Relaxed structures: Co3Cu3Sn2

In Co3Cu3Sn2, every Cu atom was replaced by Ag or Au. Each began in the structure of Co3Cu3Sn2, and the atoms and the lattice relaxed within its symmetry.

Co3Ag3Sn2 (Pmm2), spin-polarized, relaxed in PBEsol (VASP):
{"group": "Pmm2", "cell": {"a": 4.424, "b": 5.612, "c": 4.963}, "sites": [["Ag", "1b", 0, 0.5, 0.6825], ["Ag", "2h", 0.5, 0.2434, 0.8456], ["Co", "1c", 0.5, 0, 0.3209], ["Co", "2g", 0, 0.2139, 0.1731], ["Sn", "1a", 0, 0, 0.6439], ["Sn", "1d", 0.5, 0.5, 0.3153]]}

Co3Au3Sn2 (Pmm2), held on the lattice of Co3Cu3Sn2, spin-polarized, relaxed in PBEsol (VASP):
{"group": "Pmm2", "cell": {"a": 4.244, "b": 5.334, "c": 4.559}, "sites": [["Au", "1b", 0, 0.5, 0.6759], ["Au", "2h", 0.5, 0.2412, 0.8478], ["Co", "1c", 0.5, 0, 0.3256], ["Co", "2g", 0, 0.2354, 0.1718], ["Sn", "1a", 0, 0, 0.6367], ["Sn", "1d", 0.5, 0.5, 0.3226]]}
